Computed properties of Mn2GeCl6 (C2/m)

Mn2GeCl6 was modelled from Mn2GeBr6 (C2/m) by replacing Br by Cl.

Method
Our DFT code relaxed the cell in r2SCAN+rVV10, with our DFT code's soft PAW datasets, plane waves to 500 eV, Gaussian smearing of 0.02 eV. That geometry also served for the hybrid HSE06 (VASP). A copy was also relaxed with rVV10 (our DFT code).

Computing times, on virtual CPUs of a shared AMD EPYC server
Method | k-points | One run
r2SCAN+rVV10 (our DFT code) | 6×3×6 | 68 s on 2 CPUs
r2SCAN+rVV10 (VASP) | 6×3×6 | not given
rVV10 (our DFT code) | 6×3×6 | 69 s on 1 CPU
MVS (VASP) | 6×3×6 | not given
r2SCAN (VASP) | 6×3×6 | not given
HISS (our DFT code) | 4×2×4 | 75 s on 2 CPUs
HSE06 (VASP) | 4×2×4 | not given
PBEsol+DMFT (w2dynamics) | 10×6×10 | not given
One run is the wall time to compute the 9-atom cell from scratch, at fixed geometry with those k-points, plus any analysis of its bands, orbitals and charges, which differs between methods. Semilocal runs correct the energies, forces and stresses of HISS (our DFT code) for a coarse k-mesh, and a single run's time leaves them out. DMFT's k-points and times are for primitive cells, which can have fewer atoms, and one run covers its bands and all the iterations of its loop.

The formation energy's elemental references include antiferromagnetic fcc Mn. Bulk Mn2GeCl6 was computed with parallel spins. At its relaxed geometry under rVV10, the lower of two antiparallel starts ends within 15 meV per magnetic atom, so the true order is left open.

Structure
data_Mn2GeCl6
_symmetry_space_group_name_H-M 'C2/m'
_symmetry_Int_Tables_number 12
_cell_length_a 15.846
_cell_length_b 3.724
_cell_length_c 7.301
_cell_angle_alpha 90
_cell_angle_beta 100.15
_cell_angle_gamma 90
loop_
_atom_site_label
_atom_site_fract_x
_atom_site_fract_y
_atom_site_fract_z
Mn1 0.3315 0 0.6621
Ge1 0 0 0
Cl1 0.1702 0 0.1013
Cl2 0.1698 0 0.5765
Cl3 0.5067 0 0.2615

Stability
At 0 K, rVV10 finds no imaginary vibration at the zone centre.

Properties
Property | Method and value
Band gap (eV) | r2SCAN+rVV10 gives 2.94, HSE06 gives 4.21, rVV10 gives 1.74
Formation energy (eV/atom) | r2SCAN+rVV10 gives −1.413, rVV10 gives −1.153
Spin moment per atom (μB) | r2SCAN+rVV10 gives 1.11, HSE06 gives 1.11, rVV10 gives 1.11
Volume per atom (Å³) | r2SCAN+rVV10 gives 23.56, rVV10 gives 23.94

In r2SCAN+rVV10 the valence edge is mainly Cl p and Ge s; the conduction edge is mainly Mn d. Dynamical mean-field theory (PBEsol+DMFT in w2dynamics; U = 6.8 eV and J = 0.76 eV on Mn d; a static U of 4 eV on Cl p) describes the paramagnet at 600 K. Such results depend on U and J, and a gap is typically 0.6 eV off. The paramagnet is an insulator, whose states are 28% Mn d just below the gap and 1% just above. It has a gap of about 4.0 eV and unscreened d moments of up to 4.9 μB.